Relaxed structures: B2NP

Films of B2NP with (100) faces were cut to different thicknesses. Each has the bulk's composition, and bare surfaces. Indices refer to the conventional cell of the ordered crystal (P-4m2). The in-plane lattice was held at the bulk's, and all atoms relaxed.

B2NP (P-4m2), relaxed in BEEF-vdW (VASP):
{"group": "P-4m2", "cell": {"a": 2.911, "c": 8.208}, "sites": [["B", "1a", 0, 0, 0], ["B", "1d", 0, 0, 0.5], ["B", "2f", 0.5, 0.5, 0.2088], ["N", "2g", 0, 0.5, 0.8973], ["P", "2g", 0, 0.5, 0.3563]]}

The (100) surface of B2NP (P-4m2), 4.3 Å film, relaxed in r2SCAN (our DFT code):
12
Lattice="2.9033 0 0 0 8.1645 0 0 0 15.8912" pbc="T T F"
P 1.452 5.308 6.16
N 1.452 0.687 6.629
B 0 4.292 6.679
B 0 0.104 6.821
B 1.452 1.549 7.946
P 0 2.892 7.946
B 1.452 6.339 7.946
N 0 7.191 7.946
B 0 0.104 9.07
B 0 4.292 9.212
N 1.452 0.687 9.262
P 1.452 5.308 9.731

The (100) surface of B2NP (P-4m2), 4.3 Å film, relaxed in PBEsol (our DFT code):
12
Lattice="2.891 0 0 0 8.1593 0 0 0 15.8912" pbc="T T F"
P 1.446 5.338 6.167
N 1.446 0.67 6.621
B 0 0.108 6.828
B 0 4.304 6.784
B 1.446 1.502 7.946
P 0 2.846 7.946
B 1.446 6.354 7.946
N 0 7.185 7.946
B 0 0.108 9.063
B 0 4.304 9.107
N 1.446 0.67 9.27
P 1.446 5.338 9.724

The (100) surface of B2NP (P-4m2), 4.3 Å film, relaxed in BEEF-vdW (VASP):
12
Lattice="2.9113 0 0 0 8.2067 0 0 0 15.8912" pbc="T T F"
P 1.456 5.331 6.152
N 1.456 0.697 6.621
B 0 4.311 6.678
B 0 0.11 6.823
B 1.456 1.564 7.946
P 0 2.907 7.946
B 1.456 6.36 7.946
N 0 7.222 7.946
B 0 0.11 9.068
B 0 4.311 9.213
N 1.456 0.697 9.27
P 1.456 5.331 9.739

The (100) surface of B2NP (P-4m2), 7.2 Å film, relaxed in r2SCAN (our DFT code):
20
Lattice="2.9033 0 0 0 8.1645 0 0 0 18.7824" pbc="T T F"
P 1.452 5.341 6.148
B 0 4.305 6.611
N 1.452 0.697 6.747
B 0 0.149 6.964
P 0 2.876 7.844
B 1.452 6.393 7.909
B 1.452 1.669 7.973
N 0 7.237 8.028
N 1.452 0.835 9.391
B 0 4.034 9.391
P 1.452 5.183 9.391
B 0 8.107 9.391
B 1.452 1.669 10.809
N 0 7.237 10.754
P 0 2.876 10.939
B 1.452 6.393 10.873
B 0 0.149 11.818
N 1.452 0.697 12.035
B 0 4.305 12.171
P 1.452 5.341 12.635

The (100) surface of B2NP (P-4m2), 7.2 Å film, relaxed in PBEsol (our DFT code):
20
Lattice="2.891 0 0 0 8.1593 0 0 0 18.7824" pbc="T T F"
P 1.446 5.347 6.163
B 0 4.306 6.63
N 1.446 0.694 6.75
B 0 0.155 6.97
P 0 2.869 7.847
B 1.446 6.4 7.916
B 1.446 1.653 7.984
N 0 7.231 8.033
N 1.446 0.826 9.391
B 0 4.027 9.391
P 1.446 5.182 9.391
B 0 8.102 9.391
N 0 7.231 10.75
B 1.446 1.653 10.798
P 0 2.869 10.935
B 1.446 6.4 10.867
B 0 0.155 11.812
N 1.446 0.694 12.033
B 0 4.306 12.152
P 1.446 5.347 12.619

The (100) surface of B2NP (P-4m2), 7.2 Å film, relaxed in BEEF-vdW (VASP):
20
Lattice="2.9113 0 0 0 8.2067 0 0 0 18.7824" pbc="T T F"
P 1.456 5.363 6.134
B 0 4.326 6.606
N 1.456 0.708 6.737
B 0 0.152 6.959
P 0 2.895 7.841
B 1.456 6.417 7.902
B 1.456 1.684 7.969
N 0 7.27 8.02
N 1.456 0.841 9.391
B 0 4.054 9.391
P 1.456 5.209 9.391
B 0 8.149 9.391
B 1.456 1.684 10.813
N 0 7.27 10.762
P 0 2.895 10.941
B 1.456 6.417 10.881
B 0 0.152 11.823
N 1.456 0.708 12.045
B 0 4.326 12.176
P 1.456 5.363 12.648

The (100) surface of B2NP (P-4m2), 10.1 Å film, relaxed in r2SCAN (our DFT code):
28
Lattice="2.9033 0 0 0 8.1645 0 0 0 21.6735" pbc="T T F"
P 1.452 5.355 6.158
B 0 4.308 6.586
N 1.452 0.699 6.793
B 0 0.161 7.021
P 0 2.876 7.811
B 1.452 6.434 7.912
B 1.452 1.676 8.006
N 0 7.261 8.083
B 0 4.054 9.33
P 1.452 5.203 9.338
N 1.452 0.833 9.47
B 0 8.127 9.493
B 1.452 1.691 10.837
P 0 2.899 10.837
B 1.452 6.394 10.837
N 0 7.273 10.837
N 1.452 0.833 12.203
B 0 8.127 12.181
B 0 4.054 12.343
P 1.452 5.203 12.335
N 0 7.261 13.591
B 1.452 1.676 13.667
B 1.452 6.434 13.762
P 0 2.876 13.862
B 0 0.161 14.653
N 1.452 0.699 14.88
B 0 4.308 15.087
P 1.452 5.355 15.515

The (100) surface of B2NP (P-4m2), 10.1 Å film, relaxed in PBEsol (our DFT code):
28
Lattice="2.891 0 0 0 8.1593 0 0 0 21.6735" pbc="T T F"
P 1.446 5.359 6.189
B 0 4.305 6.613
N 1.446 0.696 6.8
B 0 0.173 7.032
P 0 2.865 7.82
B 1.446 6.446 7.925
B 1.446 1.657 8.031
N 0 7.26 8.097
B 0 4.049 9.331
P 1.446 5.203 9.342
N 1.446 0.827 9.476
B 0 8.12 9.496
B 1.446 1.679 10.837
P 0 2.897 10.837
B 1.446 6.399 10.837
N 0 7.266 10.837
N 1.446 0.827 12.198
B 0 8.12 12.178
B 0 4.049 12.342
P 1.446 5.203 12.332
B 1.446 1.657 13.642
N 0 7.26 13.577
B 1.446 6.446 13.749
P 0 2.865 13.854
B 0 0.173 14.641
N 1.446 0.696 14.874
B 0 4.305 15.061
P 1.446 5.359 15.485

The (100) surface of B2NP (P-4m2), 10.1 Å film, relaxed in BEEF-vdW (VASP):
28
Lattice="2.9113 0 0 0 8.2067 0 0 0 21.6735" pbc="T T F"
P 1.456 5.378 6.139
B 0 4.329 6.577
N 1.456 0.711 6.778
B 0 0.166 7.01
P 0 2.895 7.805
B 1.456 6.457 7.898
B 1.456 1.691 7.998
N 0 7.294 8.068
B 0 4.074 9.327
P 1.456 5.229 9.333
N 1.456 0.84 9.466
B 0 8.168 9.488
B 1.456 1.704 10.837
P 0 2.916 10.837
B 1.456 6.42 10.837
N 0 7.306 10.837
N 1.456 0.84 12.207
B 0 8.168 12.186
B 0 4.074 12.346
P 1.456 5.229 12.34
N 0 7.294 13.605
B 1.456 1.691 13.676
B 1.456 6.457 13.775
P 0 2.895 13.868
B 0 0.166 14.664
N 1.456 0.711 14.896
B 0 4.329 15.096
P 1.456 5.378 15.534

The (100) surface of B2NP (P-4m2), 13.0 Å film, relaxed in r2SCAN (our DFT code):
36
Lattice="2.9033 0 0 0 8.1645 0 0 0 24.5647" pbc="T T F"
P 1.452 5.365 6.16
B 0 4.314 6.575
N 1.452 0.7 6.81
B 0 0.165 7.04
P 0 2.882 7.797
B 1.452 6.444 7.915
B 1.452 1.684 8.012
N 0 7.268 8.102
B 0 4.058 9.311
P 1.452 5.212 9.331
N 1.452 0.835 9.498
B 0 8.138 9.525
P 0 2.897 10.813
B 1.452 6.42 10.825
B 1.452 1.689 10.868
N 0 7.291 10.874
N 1.452 0.826 12.282
B 0 4.068 12.282
P 1.452 5.223 12.282
B 0 8.134 12.282
B 1.452 1.689 13.697
B 1.452 6.42 13.74
N 0 7.291 13.69
P 0 2.897 13.752
B 0 8.138 15.04
N 1.452 0.835 15.067
P 1.452 5.212 15.234
B 0 4.058 15.253
N 0 7.268 16.462
B 1.452 1.684 16.553
B 1.452 6.444 16.65
P 0 2.882 16.768
B 0 0.165 17.524
N 1.452 0.7 17.755
B 0 4.314 17.99
P 1.452 5.365 18.405

The (100) surface of B2NP (P-4m2), 13.0 Å film, relaxed in PBEsol (our DFT code):
36
Lattice="2.891 0 0 0 8.1593 0 0 0 24.5647" pbc="T T F"
P 1.446 5.367 6.203
B 0 4.309 6.611
N 1.446 0.698 6.824
B 0 0.177 7.06
P 0 2.868 7.813
B 1.446 6.459 7.937
B 1.446 1.663 8.05
N 0 7.269 8.127
B 0 4.054 9.319
P 1.446 5.213 9.342
N 1.446 0.83 9.51
B 0 8.132 9.534
P 0 2.892 10.817
B 1.446 6.427 10.831
B 1.446 1.677 10.878
N 0 7.286 10.883
N 1.446 0.822 12.282
B 0 4.064 12.282
P 1.446 5.221 12.282
B 0 8.127 12.282
B 1.446 1.677 13.687
P 0 2.892 13.748
B 1.446 6.427 13.734
N 0 7.286 13.682
B 0 8.132 15.03
N 1.446 0.83 15.054
B 0 4.054 15.246
P 1.446 5.213 15.223
N 0 7.269 16.438
B 1.446 1.663 16.515
B 1.446 6.459 16.627
P 0 2.868 16.752
B 0 0.177 17.504
N 1.446 0.698 17.74
B 0 4.309 17.954
P 1.446 5.367 18.361

The (100) surface of B2NP (P-4m2), 13.0 Å film, relaxed in BEEF-vdW (VASP):
36
Lattice="2.9113 0 0 0 8.2067 0 0 0 24.5647" pbc="T T F"
P 1.456 5.389 6.137
B 0 4.336 6.562
N 1.456 0.712 6.79
B 0 0.169 7.026
P 0 2.901 7.787
B 1.456 6.468 7.897
B 1.456 1.7 7.999
N 0 7.302 8.084
B 0 4.078 9.305
P 1.456 5.238 9.322
N 1.456 0.842 9.49
B 0 8.18 9.515
P 0 2.913 10.809
B 1.456 6.446 10.82
B 1.456 1.702 10.864
N 0 7.324 10.87
N 1.456 0.833 12.282
B 0 4.087 12.282
P 1.456 5.247 12.282
B 0 8.175 12.282
B 1.456 1.702 13.701
B 1.456 6.446 13.745
N 0 7.324 13.695
P 0 2.913 13.755
B 0 8.18 15.049
N 1.456 0.842 15.075
P 1.456 5.238 15.243
B 0 4.078 15.26
N 0 7.302 16.481
B 1.456 1.7 16.566
B 1.456 6.468 16.667
P 0 2.901 16.777
B 0 0.169 17.539
N 1.456 0.712 17.775
B 0 4.336 18.002
P 1.456 5.389 18.428
